Relaxed structures from a DFT study of Se on O's site in HfO2 (P21/c)

They can include metastable forms and reference structures, such as a clean host or a free molecule. Learned potentials proposed many of the starting structures, and made any amorphous part.

A periodic cell (Hf24O47Se, charge +4), relaxed in HSE06:
72
Lattice="5.9776 -5.1817 -5.2301 5.9776 5.1817 -5.2301 3.3847 0 10.4407" pbc="T T T"
O 8.508 0.88 -7.058
Hf 10.17 -0.251 -6.764
Hf 7.278 -2.756 -6.302
Hf 7.293 2.337 -6.343
O 9.022 -1.721 -5.931
O 10.69 1.25 -5.266
O 11.415 -1.244 -5.189
O 6.175 3.877 -5.163
O 6.223 -1.276 -5.074
O 7.994 1.676 -4.41
O 8.07 -3.462 -4.252
Hf 10.021 -2.467 -4.262
Hf 9.625 2.809 -4.06
Hf 12.009 0.208 -3.741
Hf 6.734 0.252 -3.706
O 8.385 -1.143 -3.294
O 5.27 1.339 -2.74
O 10.401 1.29 -2.726
O 5.432 -3.919 -2.63
O 10.868 -1.331 -2.582
O 5.685 -1.3 -2.457
O 5.816 3.847 -2.549
Se 8.172 -2.67 -2.413
O 12.797 0.948 -1.952
O 7.682 0.898 -1.895
O 2.46 0.91 -1.767
Hf 14.441 -0.23 -1.585
Hf 4.127 -0.18 -1.509
Hf 9.427 -0.088 -1.495
Hf 6.539 2.391 -1.155
Hf 6.063 -2.699 -0.932
O 8.033 -1.623 -0.831
O 8.194 3.559 -0.798
O 2.983 -1.694 -0.714
O 4.956 1.274 -0.176
O 10.041 1.276 -0.109
O 10.403 -1.274 0.071
O 5.238 -1.238 0.19
O 7.243 -3.634 0.471
O 7.26 1.682 0.719
O 12.378 1.624 0.771
Hf 8.927 -2.446 1.062
Hf 8.927 2.81 1.092
Hf 0.762 0.064 1.405
Hf 6.136 0.197 1.493
Hf 11.127 0.184 1.523
O 7.721 -1.023 1.819
O 12.818 -0.934 1.847
O 7.696 4.253 1.816
O 2.532 -0.763 1.967
O 4.605 1.228 2.421
O 9.539 -3.861 2.455
O 9.567 1.3 2.475
O 4.952 -1.416 2.741
O 10.062 -1.363 2.719
O 10.03 3.833 2.71
O 6.829 0.871 3.371
Hf 3.594 -0.318 3.732
Hf 8.491 -0.242 3.692
Hf 5.61 2.361 4.076
Hf 5.667 -2.837 4.155
O 7.235 3.513 4.424
O 7.312 -1.706 4.485
O 3.98 1.258 5.014
O 9.157 -3.941 5.103
O 9.094 1.24 5.089
O 4.558 -1.274 5.348
O 6.279 1.692 5.975
Hf 8.019 -2.38 6.332
Hf 7.967 2.77 6.271
Hf 5.143 0.202 6.758
O 6.81 -0.903 7.079

A periodic cell (Hf24O47Se, charge +3, net moment 1 μB), relaxed in HSE06:
72
Lattice="5.9776 -5.1817 -5.2301 5.9776 5.1817 -5.2301 3.3847 0 10.4407" pbc="T T T"
O 8.47 0.846 -7.038
Hf 10.146 -0.257 -6.763
Hf 7.268 -2.778 -6.311
Hf 7.3 2.348 -6.34
O 9.028 -1.782 -6.006
O 10.682 1.252 -5.275
O 11.382 -1.227 -5.172
O 6.181 3.883 -5.158
O 6.242 -1.297 -5.079
O 7.954 1.788 -4.377
O 8.062 -3.509 -4.265
Hf 9.925 -2.37 -4.202
Hf 9.639 2.826 -4.071
Hf 6.846 0.213 -3.706
Hf 12 0.21 -3.727
O 8.629 -0.801 -3.493
O 5.291 1.335 -2.73
O 10.42 1.326 -2.718
O 5.375 -3.911 -2.642
O 5.708 -1.311 -2.472
O 10.932 -1.339 -2.544
O 5.806 3.851 -2.531
Se 8.219 -2.956 -2.313
O 12.78 0.917 -1.907
O 2.447 0.876 -1.768
O 7.639 0.863 -1.821
Hf 14.436 -0.238 -1.579
Hf 9.397 -0.131 -1.573
Hf 4.157 -0.154 -1.519
Hf 6.491 2.382 -1.131
Hf 6.058 -2.71 -0.953
O 8.049 -1.73 -0.869
O 3.023 -1.711 -0.755
O 8.171 3.557 -0.806
O 4.917 1.294 -0.15
O 10.023 1.261 -0.132
O 10.386 -1.284 0.064
O 5.263 -1.225 0.173
O 7.201 -3.588 0.556
O 7.236 1.71 0.744
O 12.345 1.655 0.788
Hf 8.913 -2.441 1.077
Hf 8.923 2.803 1.079
Hf 0.748 0.068 1.426
Hf 6.11 0.222 1.494
Hf 11.113 0.181 1.5
O 7.73 -0.98 1.791
O 12.83 -0.916 1.812
O 7.714 4.276 1.804
O 2.538 -0.772 1.942
O 4.611 1.261 2.438
O 9.533 -3.86 2.469
O 9.563 1.303 2.465
O 4.945 -1.386 2.74
O 10.058 -1.371 2.712
O 10.032 3.829 2.707
O 6.826 0.86 3.388
Hf 3.554 -0.309 3.73
Hf 8.495 -0.238 3.691
Hf 5.617 2.356 4.095
Hf 5.641 -2.839 4.151
O 7.265 3.475 4.417
O 7.32 -1.722 4.461
O 9.14 -3.953 5.111
O 3.993 1.241 5.053
O 9.118 1.222 5.088
O 4.547 -1.278 5.341
O 6.288 1.696 6.001
Hf 8.02 -2.372 6.326
Hf 7.993 2.749 6.285
Hf 5.14 0.195 6.759
O 6.826 -0.885 7.057

A periodic cell (Hf24O47Se, charge +2), relaxed in HSE06:
72
Lattice="5.9776 -5.1817 -5.2301 5.9776 5.1817 -5.2301 3.3847 0 10.4407" pbc="T T T"
O 8.461 0.833 -7.022
Hf 10.144 -0.262 -6.745
Hf 7.264 -2.814 -6.302
Hf 7.3 2.346 -6.334
O 9.011 -1.794 -6.013
O 10.697 1.252 -5.282
O 11.359 -1.241 -5.153
O 6.178 3.877 -5.158
O 6.247 -1.318 -5.063
O 8.099 -3.637 -4.359
O 7.94 1.813 -4.374
Hf 9.852 -2.363 -4.173
Hf 9.651 2.818 -4.072
Hf 6.876 0.201 -3.703
Hf 11.976 0.204 -3.717
O 8.696 -0.695 -3.55
O 5.292 1.338 -2.724
O 10.417 1.339 -2.704
O 5.345 -3.912 -2.645
O 5.694 -1.296 -2.467
O 10.916 -1.347 -2.518
O 5.8 3.847 -2.514
Se 8.185 -3.085 -2.311
O 12.757 0.897 -1.88
O 7.619 0.841 -1.803
O 2.451 0.873 -1.802
Hf 9.37 -0.171 -1.574
Hf 14.42 -0.246 -1.575
Hf 4.157 -0.152 -1.516
Hf 6.469 2.373 -1.114
Hf 6.09 -2.7 -0.969
O 8.088 -1.779 -0.809
O 3.029 -1.718 -0.767
O 8.149 3.558 -0.794
O 10.006 1.243 -0.134
O 4.908 1.29 -0.143
O 10.409 -1.294 0.087
O 5.271 -1.224 0.172
O 7.18 -3.583 0.614
O 7.238 1.699 0.749
O 12.323 1.66 0.8
Hf 8.903 -2.442 1.086
Hf 8.916 2.798 1.08
Hf 0.746 0.062 1.432
Hf 6.099 0.222 1.503
Hf 11.109 0.171 1.504
O 7.729 -0.976 1.813
O 12.834 -0.917 1.816
O 7.698 4.265 1.812
O 2.529 -0.829 1.934
O 4.633 1.283 2.443
O 9.521 -3.877 2.485
O 9.562 1.297 2.469
O 4.934 -1.366 2.744
O 10.056 -1.383 2.725
O 10.024 3.822 2.709
O 6.833 0.856 3.403
Hf 3.503 -0.284 3.717
Hf 8.494 -0.251 3.701
Hf 5.609 2.347 4.107
Hf 5.614 -2.838 4.153
O 7.266 3.46 4.424
O 7.316 -1.735 4.463
O 9.114 -3.966 5.12
O 4.021 1.223 5.092
O 9.123 1.209 5.093
O 4.526 -1.29 5.34
O 6.305 1.684 6.01
Hf 8.013 -2.379 6.336
Hf 7.996 2.742 6.295
Hf 5.13 0.19 6.75
O 6.818 -0.893 7.05

A periodic cell (Hf24O47Se, charge +1, net moment 1 μB), relaxed in HSE06:
72
Lattice="5.9776 -5.1817 -5.2301 5.9776 5.1817 -5.2301 3.3847 0 10.4407" pbc="T T T"
O 8.483 0.876 -7.039
Hf 10.196 -0.201 -6.751
Hf 7.269 -2.769 -6.316
Hf 7.311 2.385 -6.342
O 8.994 -1.713 -6.047
O 10.728 1.333 -5.336
O 6.237 3.943 -5.151
O 11.259 -1.278 -5.129
O 6.214 -1.246 -5.123
O 8.002 -3.444 -4.37
O 7.982 1.794 -4.384
Hf 9.742 -2.377 -4.156
Hf 9.713 2.803 -4.124
Hf 11.972 0.194 -3.753
Hf 6.86 0.223 -3.72
O 8.588 -0.838 -3.459
O 5.379 -3.785 -2.746
O 10.385 1.299 -2.73
O 5.298 1.373 -2.737
O 10.895 -1.352 -2.535
O 5.727 -1.25 -2.532
O 5.82 3.862 -2.529
O 7.548 0.771 -1.778
O 12.716 0.786 -1.843
O 2.452 0.898 -1.808
Hf 9.324 -0.228 -1.556
Hf 14.463 -0.224 -1.596
Hf 4.158 -0.129 -1.545
Hf 6.244 -2.556 -1.054
Hf 6.482 2.371 -1.124
O 8.382 3.212 -0.964
Se 7.359 -4.812 -0.915
O 8.142 -1.817 -0.892
O 3.038 -1.694 -0.806
O 10.027 1.204 -0.116
O 4.878 1.294 -0.135
O 10.456 -1.278 0.077
O 5.293 -1.168 0.099
O 12.321 1.702 0.779
O 7.175 1.792 0.794
O 7.036 -3.24 0.943
Hf 8.944 2.781 1.035
Hf 8.888 -2.365 1.062
Hf 0.862 0.184 1.442
Hf 11.127 0.197 1.506
Hf 6.056 0.266 1.48
O 7.798 -0.766 1.714
O 7.748 4.303 1.742
O 2.647 -0.769 1.849
O 12.872 -0.847 1.789
O 9.523 -3.833 2.452
O 4.453 1.305 2.489
O 9.566 1.342 2.473
O 5.055 -1.422 2.646
O 10.036 -1.333 2.697
O 10.059 3.852 2.677
O 6.722 0.836 3.413
Hf 3.688 -0.309 3.683
Hf 8.469 -0.2 3.669
Hf 5.628 -2.896 4.106
Hf 5.599 2.407 4.127
O 7.333 -1.766 4.35
O 7.327 3.444 4.382
O 9.112 -3.936 5.069
O 4.077 1.234 5.093
O 9.12 1.263 5.074
O 4.596 -1.284 5.31
O 6.329 1.756 6.03
Hf 8.021 -2.357 6.275
Hf 8.041 2.81 6.284
Hf 5.146 0.238 6.73
O 6.852 -0.84 6.998

A periodic cell (Hf24O47Se), relaxed in HSE06:
72
Lattice="5.9776 -5.1817 -5.2301 5.9776 5.1817 -5.2301 3.3847 0 10.4407" pbc="T T T"
O 8.486 0.859 -7.039
Hf 10.234 -0.194 -6.781
Hf 7.28 -2.773 -6.307
Hf 7.323 2.378 -6.339
O 9.004 -1.704 -6.047
O 10.738 1.338 -5.336
O 6.238 3.928 -5.156
O 6.215 -1.252 -5.115
O 11.282 -1.255 -5.137
O 8.017 -3.452 -4.383
O 7.995 1.773 -4.39
Hf 9.758 -2.364 -4.163
Hf 9.729 2.797 -4.123
Hf 12.018 0.245 -3.785
Hf 6.862 0.214 -3.713
O 8.58 -0.86 -3.436
O 5.293 -3.802 -2.777
O 5.295 1.325 -2.748
O 10.391 1.298 -2.729
O 5.745 3.764 -2.59
O 5.74 -1.273 -2.517
O 10.9 -1.349 -2.538
O 7.559 0.786 -1.781
O 12.703 0.751 -1.813
O 2.461 0.894 -1.807
Hf 9.342 -0.226 -1.55
Hf 14.466 -0.228 -1.584
Hf 4.168 -0.133 -1.544
Se 7.312 -4.758 -1.157
Hf 6.496 2.392 -1.129
Hf 6.272 -2.541 -1.008
O 8.419 3.18 -0.947
O 8.13 -1.756 -0.83
O 3.052 -1.713 -0.824
O 10.031 1.197 -0.111
O 4.89 1.313 -0.144
O 10.458 -1.285 0.082
O 5.278 -1.14 0.121
O 12.304 1.715 0.779
O 7.162 1.82 0.813
Hf 8.947 2.783 1.037
O 6.982 -3.151 1.077
Hf 8.848 -2.369 1.088
Hf 0.88 0.175 1.467
Hf 11.127 0.191 1.507
Hf 6.049 0.278 1.499
O 7.815 -0.714 1.724
O 7.784 4.354 1.703
O 12.852 -0.856 1.764
O 2.667 -0.8 1.803
O 9.529 -3.836 2.468
O 4.449 1.312 2.493
O 9.57 1.345 2.482
O 5.049 -1.411 2.66
O 10.028 -1.339 2.705
O 10.064 3.848 2.682
O 6.717 0.834 3.434
Hf 3.648 -0.32 3.7
Hf 8.468 -0.198 3.675
Hf 5.63 -2.894 4.096
Hf 5.578 2.405 4.133
O 7.341 -1.779 4.336
O 7.33 3.421 4.359
O 9.115 -3.939 5.069
O 4.057 1.229 5.106
O 9.125 1.254 5.078
O 4.604 -1.283 5.317
O 6.316 1.748 6.031
Hf 8.018 -2.369 6.282
Hf 8.039 2.79 6.273
Hf 5.139 0.235 6.732
O 6.857 -0.838 6.995

A periodic cell (Hf24O47Se, charge -1, net moment 1 μB), relaxed in HSE06:
72
Lattice="5.9776 -5.1817 -5.2301 5.9776 5.1817 -5.2301 3.3847 0 10.4407" pbc="T T T"
O 8.49 0.875 -7.062
Hf 10.232 -0.21 -6.746
Hf 7.306 -2.821 -6.366
Hf 7.309 2.364 -6.343
O 9.008 -1.703 -6.033
O 10.67 1.267 -5.27
O 6.244 -1.292 -5.091
O 11.328 -1.282 -5.12
O 6.219 3.932 -5.142
O 8.171 -3.703 -4.727
O 7.995 1.743 -4.46
Hf 9.729 -2.432 -4.157
Hf 9.693 2.79 -4.094
Hf 6.861 0.23 -3.709
Hf 11.951 0.187 -3.73
O 8.583 -0.826 -3.468
O 5.293 1.356 -2.754
O 5.26 -3.84 -2.734
O 10.409 1.318 -2.712
O 5.716 -1.273 -2.466
O 10.891 -1.343 -2.515
O 5.801 3.856 -2.53
Se 8.226 -3.408 -2.09
O 2.524 0.943 -1.958
O 7.664 0.996 -1.917
O 12.741 0.838 -1.84
Hf 14.456 -0.22 -1.566
Hf 4.165 -0.16 -1.531
Hf 9.276 -0.245 -1.537
Hf 6.448 2.396 -1.123
Hf 6.199 -2.71 -0.954
O 3.003 -1.684 -0.799
O 8.155 3.528 -0.766
O 7.866 -1.275 -0.508
O 4.927 1.281 -0.187
O 10.001 1.209 -0.127
O 10.432 -1.325 0.068
O 5.208 -1.214 0.179
O 7.259 1.676 0.733
O 7.114 -3.431 0.825
O 12.314 1.673 0.79
Hf 8.849 -2.355 1.046
Hf 8.92 2.797 1.083
Hf 0.866 0.226 1.493
Hf 6.134 0.185 1.466
Hf 11.123 0.179 1.508
O 12.837 -0.899 1.796
O 7.715 4.284 1.794
O 2.542 -0.927 1.919
O 7.714 -0.99 1.976
O 4.692 1.266 2.391
O 9.528 -3.849 2.459
O 9.565 1.319 2.476
O 4.978 -1.398 2.736
O 10.058 -1.331 2.689
O 10.038 3.851 2.697
O 6.853 0.875 3.401
Hf 3.507 -0.356 3.706
Hf 8.495 -0.252 3.736
Hf 5.609 -2.88 4.14
Hf 5.611 2.345 4.081
O 7.299 3.466 4.39
O 7.294 -1.736 4.463
O 9.113 -3.92 5.096
O 4.112 1.164 5.104
O 9.13 1.248 5.093
O 4.537 -1.341 5.344
O 6.364 1.702 5.967
Hf 8.028 -2.371 6.325
Hf 8.037 2.806 6.279
Hf 5.153 0.22 6.701
O 6.833 -0.891 7.021

A periodic cell (Hf24O47Se, charge -2), relaxed in HSE06:
72
Lattice="5.9776 -5.1817 -5.2301 5.9776 5.1817 -5.2301 3.3847 0 10.4407" pbc="T T T"
O 8.494 0.879 -7.053
Hf 10.293 -0.195 -6.742
Hf 7.324 -2.826 -6.36
Hf 7.311 2.368 -6.334
O 9.028 -1.706 -6.049
O 10.627 1.267 -5.241
O 6.251 -1.283 -5.104
O 11.343 -1.319 -5.119
O 6.211 3.946 -5.135
O 8.168 -3.685 -4.717
O 7.976 1.769 -4.442
Hf 9.737 -2.424 -4.174
Hf 9.699 2.795 -4.088
Hf 11.966 0.188 -3.763
Hf 6.863 0.229 -3.713
Hf 6.839 -4.941 -3.65
O 8.6 -0.797 -3.496
O 5.189 -3.816 -2.752
O 5.284 1.33 -2.761
O 10.411 1.326 -2.705
O 5.78 3.794 -2.552
O 5.722 -1.286 -2.473
O 10.913 -1.329 -2.529
Se 8.271 -3.346 -2.098
O 2.528 0.928 -1.954
O 7.658 0.973 -1.915
O 12.741 0.843 -1.842
Hf 14.461 -0.209 -1.554
Hf 9.287 -0.255 -1.547
Hf 4.177 -0.184 -1.536
Hf 6.441 2.371 -1.123
Hf 6.212 -2.775 -0.964
O 3 -1.683 -0.794
O 8.165 3.454 -0.767
O 7.874 -1.263 -0.499
O 4.924 1.253 -0.188
O 10 1.199 -0.122
O 10.448 -1.323 0.062
O 5.215 -1.238 0.172
O 7.249 1.663 0.749
O 12.301 1.689 0.782
O 7.107 -3.388 0.853
Hf 8.854 -2.344 1.041
Hf 8.916 2.785 1.085
Hf 6.118 0.169 1.471
Hf 11.141 0.183 1.52
O 12.847 -0.889 1.779
O 7.736 4.303 1.774
O 2.531 -0.92 1.931
O 7.721 -0.976 1.975
O 4.702 1.279 2.387
O 9.533 -3.848 2.463
O 9.565 1.317 2.485
O 4.95 -1.38 2.743
O 10.062 -1.333 2.684
O 10.038 3.85 2.704
O 6.849 0.868 3.411
Hf 3.44 -0.337 3.714
Hf 8.498 -0.25 3.731
Hf 5.596 -2.875 4.134
Hf 5.604 2.346 4.074
O 7.287 -1.73 4.45
O 7.303 3.458 4.373
O 9.108 -3.905 5.1
O 4.101 1.171 5.115
O 9.127 1.247 5.092
O 4.52 -1.335 5.346
O 6.356 1.705 5.967
Hf 8.036 -2.367 6.31
Hf 8.042 2.806 6.273
Hf 5.149 0.217 6.701
O 6.829 -0.894 7.014

A periodic cell (Hf24O47Se, charge +6), relaxed in DD-RSH-CAM:
72
Lattice="5.9776 -5.1817 -5.2301 5.9776 5.1817 -5.2301 3.3847 0 10.4407" pbc="T T T"
O 8.534 0.93 -7.102
Hf 10.193 -0.206 -6.828
Hf 7.257 -2.755 -6.337
Hf 7.298 2.344 -6.333
O 9.014 -1.658 -5.955
O 11.47 -1.208 -5.267
O 10.711 1.255 -5.259
O 6.163 3.85 -5.176
O 6.216 -1.273 -5.105
Hf 10.067 -2.324 -4.42
O 7.993 1.662 -4.404
O 8.042 -3.431 -4.262
Hf 9.617 2.816 -4.058
Hf 6.746 0.221 -3.717
Hf 12.044 0.219 -3.711
O 8.48 -1.245 -3.303
O 5.314 1.293 -2.701
O 10.431 1.344 -2.698
O 5.488 -3.951 -2.629
Se 8.144 -2.743 -2.572
O 10.923 -1.287 -2.627
O 5.812 3.803 -2.578
O 5.773 -1.373 -2.476
O 12.829 0.982 -1.963
O 7.7 0.817 -1.896
O 2.51 0.93 -1.758
Hf 14.448 -0.225 -1.581
Hf 4.137 -0.205 -1.514
Hf 9.467 -0.081 -1.497
Hf 6.574 2.345 -1.165
O 8.23 -1.801 -0.967
Hf 6.091 -2.752 -0.916
O 8.202 3.501 -0.787
O 2.968 -1.67 -0.678
O 4.932 1.255 -0.057
O 10.059 1.256 -0.093
O 10.422 -1.284 0.092
O 5.265 -1.279 0.151
O 7.274 -3.625 0.482
O 12.395 1.622 0.727
O 7.263 1.651 0.697
Hf 8.964 -2.498 1.065
Hf 8.926 2.782 1.121
Hf 0.77 0.001 1.387
Hf 6.192 0.113 1.437
Hf 11.137 0.203 1.53
O 7.749 -0.988 1.734
O 12.813 -0.936 1.842
O 7.72 4.257 1.821
O 2.527 -0.76 1.999
O 9.586 -3.857 2.49
O 9.54 1.297 2.503
O 4.916 -1.293 2.72
O 10.003 -1.337 2.731
O 3.732 1.712 2.732
O 10.038 3.833 2.719
O 6.529 0.887 3.265
Hf 8.46 -0.21 3.687
Hf 3.537 -0.349 3.827
Hf 5.664 -2.815 4.153
Hf 5.605 2.457 4.201
O 7.295 -1.658 4.471
O 7.246 3.515 4.457
O 9.183 -3.947 5.099
O 4.042 1.189 5.142
O 9.076 1.223 5.096
O 4.548 -1.32 5.366
O 6.322 1.674 5.991
Hf 8.034 -2.398 6.301
Hf 7.992 2.751 6.303
Hf 5.167 0.172 6.782
O 6.855 -0.925 7.107

A periodic cell (Hf24O47Se, charge +5, net moment 1 μB), relaxed in DD-RSH-CAM:
72
Lattice="5.9776 -5.1817 -5.2301 5.9776 5.1817 -5.2301 3.3847 0 10.4407" pbc="T T T"
O 8.525 0.897 -7.077
Hf 10.174 -0.246 -6.785
Hf 7.267 -2.746 -6.323
Hf 7.297 2.34 -6.346
O 9.027 -1.713 -5.928
O 11.443 -1.23 -5.218
O 10.685 1.249 -5.25
O 6.157 3.856 -5.169
O 6.231 -1.281 -5.076
O 7.989 1.674 -4.412
Hf 10.083 -2.426 -4.33
O 8.049 -3.427 -4.2
Hf 9.61 2.81 -4.046
Hf 6.733 0.247 -3.726
Hf 12.017 0.214 -3.715
O 8.443 -1.2 -3.296
O 5.288 1.311 -2.748
O 10.412 1.316 -2.707
O 5.49 -3.938 -2.604
O 10.865 -1.309 -2.593
O 5.802 3.815 -2.565
Se 8.09 -2.668 -2.51
O 5.721 -1.339 -2.455
O 12.806 0.964 -1.952
O 7.691 0.86 -1.911
O 2.474 0.917 -1.755
Hf 14.436 -0.23 -1.58
Hf 4.125 -0.187 -1.519
Hf 9.448 -0.07 -1.488
Hf 6.567 2.369 -1.17
Hf 6.04 -2.714 -0.881
O 8.11 -1.7 -0.922
O 8.205 3.528 -0.797
O 2.983 -1.69 -0.698
O 4.963 1.271 -0.174
O 10.055 1.279 -0.099
O 10.396 -1.27 0.077
O 5.232 -1.243 0.194
O 7.231 -3.608 0.496
O 7.239 1.683 0.72
O 12.393 1.621 0.753
Hf 8.929 -2.447 1.066
Hf 8.918 2.801 1.105
Hf 0.756 0.011 1.405
Hf 6.103 0.205 1.518
Hf 11.135 0.192 1.525
O 7.706 -0.99 1.78
O 7.697 4.259 1.824
O 12.814 -0.94 1.853
O 2.525 -0.763 1.979
O 9.557 -3.852 2.463
O 4.497 1.315 2.452
O 9.572 1.301 2.48
O 10.033 -1.353 2.717
O 10.023 3.838 2.715
O 4.938 -1.375 2.75
O 6.782 0.874 3.357
Hf 8.474 -0.226 3.679
Hf 3.575 -0.316 3.762
Hf 5.593 2.382 4.1
Hf 5.669 -2.819 4.158
O 7.224 3.516 4.435
O 7.317 -1.694 4.488
O 3.977 1.256 5.037
O 9.19 -3.949 5.111
O 9.095 1.231 5.086
O 4.546 -1.275 5.358
O 6.277 1.68 5.971
Hf 8.027 -2.388 6.318
Hf 7.955 2.753 6.269
Hf 5.146 0.193 6.77
O 6.826 -0.91 7.092

A periodic cell (Hf24O47Se, charge +4), relaxed in DD-RSH-CAM:
72
Lattice="5.9776 -5.1817 -5.2301 5.9776 5.1817 -5.2301 3.3847 0 10.4407" pbc="T T T"
O 8.515 0.892 -7.071
Hf 10.167 -0.251 -6.762
Hf 7.281 -2.749 -6.303
Hf 7.297 2.341 -6.343
O 9.017 -1.714 -5.917
O 10.703 1.257 -5.269
O 11.405 -1.248 -5.185
O 6.163 3.877 -5.159
O 6.213 -1.276 -5.071
O 7.999 1.671 -4.422
Hf 10.017 -2.472 -4.257
O 8.067 -3.46 -4.249
Hf 9.624 2.804 -4.06
Hf 12.01 0.202 -3.739
Hf 6.738 0.251 -3.707
O 8.375 -1.151 -3.281
O 5.282 1.337 -2.744
O 10.41 1.287 -2.725
O 5.429 -3.926 -2.632
O 10.859 -1.328 -2.58
O 5.669 -1.298 -2.454
O 5.806 3.848 -2.548
Se 8.164 -2.668 -2.419
O 12.802 0.957 -1.963
O 7.686 0.907 -1.905
O 2.466 0.924 -1.78
Hf 14.436 -0.227 -1.585
Hf 4.124 -0.173 -1.509
Hf 9.426 -0.081 -1.495
Hf 6.54 2.395 -1.153
Hf 6.072 -2.7 -0.942
O 8.042 -1.628 -0.838
O 8.193 3.559 -0.788
O 2.979 -1.682 -0.701
O 4.959 1.279 -0.174
O 10.053 1.276 -0.112
O 10.391 -1.276 0.074
O 5.237 -1.245 0.186
O 7.239 -3.629 0.475
O 7.266 1.671 0.706
O 12.384 1.616 0.756
Hf 8.925 -2.451 1.062
Hf 8.924 2.805 1.094
Hf 0.761 0.061 1.407
Hf 6.14 0.193 1.49
Hf 11.132 0.182 1.522
O 7.721 -1.026 1.824
O 7.69 4.244 1.828
O 12.809 -0.948 1.862
O 2.527 -0.771 1.975
O 9.548 -3.863 2.449
O 4.622 1.224 2.419
O 9.581 1.299 2.472
O 4.941 -1.416 2.743
O 10.053 -1.359 2.725
O 10.018 3.836 2.713
O 6.84 0.882 3.354
Hf 3.591 -0.32 3.733
Hf 8.49 -0.237 3.691
Hf 5.613 2.362 4.075
Hf 5.67 -2.834 4.153
O 7.229 3.521 4.437
O 7.305 -1.694 4.494
O 3.995 1.256 5.013
O 9.172 -3.94 5.101
O 9.107 1.241 5.087
O 4.546 -1.275 5.349
O 6.288 1.677 5.96
Hf 8.016 -2.38 6.329
Hf 7.964 2.766 6.272
Hf 5.145 0.2 6.758
O 6.801 -0.913 7.094

A periodic cell (Hf24O47Se, charge +3, net moment 1 μB), relaxed in DD-RSH-CAM:
72
Lattice="5.9776 -5.1817 -5.2301 5.9776 5.1817 -5.2301 3.3847 0 10.4407" pbc="T T T"
O 8.479 0.859 -7.052
Hf 10.145 -0.257 -6.761
Hf 7.272 -2.77 -6.312
Hf 7.303 2.351 -6.34
O 9.022 -1.772 -5.988
O 10.694 1.26 -5.278
O 11.371 -1.229 -5.168
O 6.17 3.881 -5.155
O 6.232 -1.297 -5.075
O 7.963 1.774 -4.392
O 8.064 -3.515 -4.266
Hf 9.925 -2.378 -4.198
Hf 9.638 2.82 -4.07
Hf 6.845 0.213 -3.706
Hf 12.003 0.205 -3.727
O 8.616 -0.819 -3.47
O 5.301 1.333 -2.734
O 10.428 1.32 -2.719
O 5.375 -3.917 -2.645
O 5.688 -1.307 -2.467
O 10.923 -1.335 -2.543
O 5.796 3.852 -2.532
Se 8.207 -2.945 -2.321
O 12.786 0.929 -1.92
O 2.453 0.891 -1.782
O 7.644 0.874 -1.833
Hf 14.432 -0.236 -1.579
Hf 9.398 -0.123 -1.572
Hf 4.151 -0.148 -1.518
Hf 6.493 2.386 -1.131
Hf 6.065 -2.709 -0.96
O 8.058 -1.735 -0.87
O 8.171 3.558 -0.794
O 3.017 -1.699 -0.74
O 4.924 1.297 -0.152
O 10.035 1.264 -0.134
O 10.376 -1.285 0.068
O 5.26 -1.23 0.171
O 7.198 -3.586 0.556
O 7.242 1.7 0.731
O 12.353 1.646 0.773
Hf 8.913 -2.447 1.077
Hf 8.919 2.799 1.081
Hf 0.75 0.065 1.424
Hf 6.114 0.219 1.491
Hf 11.117 0.18 1.5
O 7.729 -0.988 1.799
O 12.821 -0.928 1.828
O 7.709 4.267 1.816
O 2.531 -0.784 1.951
O 4.629 1.258 2.435
O 9.542 -3.862 2.464
O 9.575 1.301 2.462
O 4.933 -1.386 2.742
O 10.048 -1.367 2.717
O 10.022 3.833 2.711
O 6.837 0.871 3.372
Hf 3.552 -0.308 3.729
Hf 8.493 -0.234 3.691
Hf 5.643 -2.834 4.149
Hf 5.62 2.357 4.092
O 7.258 3.485 4.431
O 7.313 -1.709 4.472
O 9.155 -3.952 5.107
O 4.006 1.24 5.052
O 9.128 1.225 5.085
O 4.534 -1.279 5.343
O 6.298 1.682 5.985
Hf 8.016 -2.372 6.324
Hf 7.988 2.747 6.285
Hf 5.142 0.193 6.758
O 6.817 -0.895 7.072

A periodic cell (Hf24O47Se, charge +2), relaxed in DD-RSH-CAM:
72
Lattice="5.9776 -5.1817 -5.2301 5.9776 5.1817 -5.2301 3.3847 0 10.4407" pbc="T T T"
O 8.469 0.846 -7.037
Hf 10.142 -0.26 -6.743
Hf 7.267 -2.808 -6.304
Hf 7.302 2.35 -6.335
O 9.005 -1.785 -5.996
O 10.708 1.259 -5.286
O 6.166 3.873 -5.154
O 6.237 -1.32 -5.06
O 11.347 -1.242 -5.148
O 8.098 -3.643 -4.359
O 7.948 1.803 -4.389
Hf 9.847 -2.367 -4.167
Hf 9.65 2.814 -4.073
Hf 6.879 0.201 -3.706
Hf 11.978 0.2 -3.717
O 8.693 -0.694 -3.536
O 5.346 -3.92 -2.65
O 5.303 1.336 -2.73
O 10.428 1.336 -2.706
O 5.679 -1.293 -2.464
O 10.908 -1.344 -2.515
O 5.79 3.849 -2.514
Se 8.173 -3.077 -2.31
O 12.764 0.908 -1.893
O 7.622 0.85 -1.813
O 2.458 0.887 -1.816
Hf 9.372 -0.162 -1.575
Hf 14.417 -0.245 -1.574
Hf 4.154 -0.147 -1.518
Hf 6.469 2.376 -1.114
Hf 6.095 -2.7 -0.977
O 8.097 -1.786 -0.805
O 3.022 -1.704 -0.752
O 8.148 3.559 -0.782
O 10.019 1.246 -0.136
O 4.914 1.293 -0.146
O 10.397 -1.298 0.091
O 5.269 -1.229 0.169
O 7.177 -3.58 0.616
O 7.241 1.689 0.737
O 12.33 1.65 0.784
Hf 8.902 -2.448 1.092
Hf 8.912 2.793 1.083
Hf 0.748 0.057 1.428
Hf 6.1 0.22 1.502
Hf 11.112 0.169 1.503
O 7.726 -0.981 1.82
O 12.825 -0.93 1.831
O 7.693 4.257 1.824
O 2.524 -0.841 1.945
O 4.646 1.28 2.441
O 9.531 -3.881 2.481
O 9.573 1.295 2.465
O 4.922 -1.366 2.746
O 10.045 -1.379 2.731
O 10.013 3.825 2.713
O 6.841 0.866 3.386
Hf 3.502 -0.284 3.72
Hf 8.492 -0.247 3.701
Hf 5.613 2.348 4.104
Hf 5.617 -2.834 4.152
O 7.258 3.47 4.436
O 7.309 -1.723 4.475
O 9.128 -3.964 5.115
O 4.033 1.222 5.092
O 9.134 1.211 5.088
O 4.513 -1.292 5.343
O 6.314 1.67 5.993
Hf 8.011 -2.38 6.335
Hf 7.993 2.739 6.294
Hf 5.133 0.186 6.75
O 6.81 -0.904 7.064
